Relaxed structures: Hf3FeRh2

In Hf3FeRh2, one Rh atom in 8 was replaced by Ni, Ag or Au. All runs used one cell of 24 atoms, in which the atoms and the lattice relaxed.

Ni substituting for Rh in Hf3FeRh2 (P4/mmm), 1 in 8, spin-polarized, relaxed in PBEsol:
{"group": "I4mm", "cell": {"a": 6.341, "c": 19.273}, "sites": [["Fe", "2a", 0, 0, 0.5009], ["Fe", "2a", 0, 0, 0.9981], ["Fe", "4b", 0, 0.5, 0.4997], ["Hf", "8c", 0.2455, 0.2455, 0.2507], ["Hf", "8c", 0.2487, 0.2487, 0.4204], ["Hf", "8c", 0.2496, 0.2496, 0.5784], ["Ni", "2a", 0, 0, 0.3434], ["Rh", "2a", 0, 0, 0.1607], ["Rh", "2a", 0, 0, 0.6686], ["Rh", "2a", 0, 0, 0.8322], ["Rh", "4b", 0, 0.5, 0.1657], ["Rh", "4b", 0, 0.5, 0.3336]]}

Ni substituting for Rh in Hf3FeRh2 (P4/mmm), 1 in 8, spin-polarized, relaxed in r2SCAN (doubtful):
{"group": "I4mm", "cell": {"a": 6.456, "c": 19.202}, "sites": [["Fe", "2a", 0, 0, 0.5006], ["Fe", "2a", 0, 0, 0.9996], ["Fe", "4b", 0, 0.5, 0.4997], ["Hf", "8c", 0.2482, 0.2482, 0.4201], ["Hf", "8c", 0.2486, 0.2486, 0.2508], ["Hf", "8c", 0.25, 0.25, 0.0792], ["Ni", "2a", 0, 0, 0.3314], ["Rh", "2a", 0, 0, 0.1688], ["Rh", "2a", 0, 0, 0.6683], ["Rh", "2a", 0, 0, 0.8322], ["Rh", "4b", 0, 0.5, 0.1677], ["Rh", "4b", 0, 0.5, 0.3321]]}

Ag substituting for Rh in Hf3FeRh2 (P4/mmm), 1 in 8, spin-polarized, relaxed in PBEsol:
{"group": "I4mm", "cell": {"a": 6.352, "c": 19.531}, "sites": [["Ag", "2a", 0, 0, 0.3386], ["Fe", "2a", 0, 0, 0.0011], ["Fe", "2a", 0, 0, 0.5008], ["Fe", "4b", 0, 0.5, 0.0008], ["Hf", "8c", 0.2466, 0.2466, 0.923], ["Hf", "8c", 0.2488, 0.2488, 0.7484], ["Hf", "8c", 0.25, 0.25, 0.5786], ["Rh", "2a", 0, 0, 0.164], ["Rh", "2a", 0, 0, 0.6649], ["Rh", "2a", 0, 0, 0.8326], ["Rh", "4b", 0, 0.5, 0.1645], ["Rh", "4b", 0, 0.5, 0.3337]]}

Ag substituting for Rh in Hf3FeRh2 (P4/mmm), 1 in 8, spin-polarized, relaxed in r2SCAN (doubtful):
{"group": "I4mm", "cell": {"a": 6.475, "c": 19.41}, "sites": [["Ag", "2a", 0, 0, 0.3384], ["Fe", "2a", 0, 0, 0.0009], ["Fe", "2a", 0, 0, 0.5007], ["Fe", "4b", 0, 0.5, 0.0003], ["Hf", "8c", 0.2465, 0.2465, 0.922], ["Hf", "8c", 0.2487, 0.2487, 0.7487], ["Hf", "8c", 0.2499, 0.2499, 0.0791], ["Rh", "2a", 0, 0, 0.1667], ["Rh", "2a", 0, 0, 0.6679], ["Rh", "2a", 0, 0, 0.8312], ["Rh", "4b", 0, 0.5, 0.1667], ["Rh", "4b", 0, 0.5, 0.3304]]}

Au substituting for Rh in Hf3FeRh2 (P4/mmm), 1 in 8, spin-polarized, relaxed in PBEsol:
{"group": "I4mm", "cell": {"a": 6.379, "c": 19.41}, "sites": [["Au", "2a", 0, 0, 0.3419], ["Fe", "2a", 0, 0, 0.5018], ["Fe", "2a", 0, 0, 0.9999], ["Fe", "4b", 0, 0.5, 0.0004], ["Hf", "8c", 0.2456, 0.2456, 0.9228], ["Hf", "8c", 0.2495, 0.2495, 0.2487], ["Hf", "8c", 0.2495, 0.2495, 0.5787], ["Rh", "2a", 0, 0, 0.161], ["Rh", "2a", 0, 0, 0.6668], ["Rh", "2a", 0, 0, 0.8315], ["Rh", "4b", 0, 0.5, 0.1655], ["Rh", "4b", 0, 0.5, 0.3324]]}

Au substituting for Rh in Hf3FeRh2 (P4/mmm), 1 in 8, spin-polarized, relaxed in r2SCAN (doubtful):
{"group": "I4mm", "cell": {"a": 6.475, "c": 19.439}, "sites": [["Au", "2a", 0, 0, 0.342], ["Fe", "2a", 0, 0, 0.0004], ["Fe", "2a", 0, 0, 0.5016], ["Fe", "4b", 0, 0.5, 0.5], ["Hf", "8c", 0.2457, 0.2457, 0.9221], ["Hf", "8c", 0.2498, 0.2498, 0.7487], ["Hf", "8c", 0.2498, 0.2498, 0.5791], ["Rh", "2a", 0, 0, 0.1644], ["Rh", "2a", 0, 0, 0.6688], ["Rh", "2a", 0, 0, 0.8313], ["Rh", "4b", 0, 0.5, 0.167], ["Rh", "4b", 0, 0.5, 0.329]]}
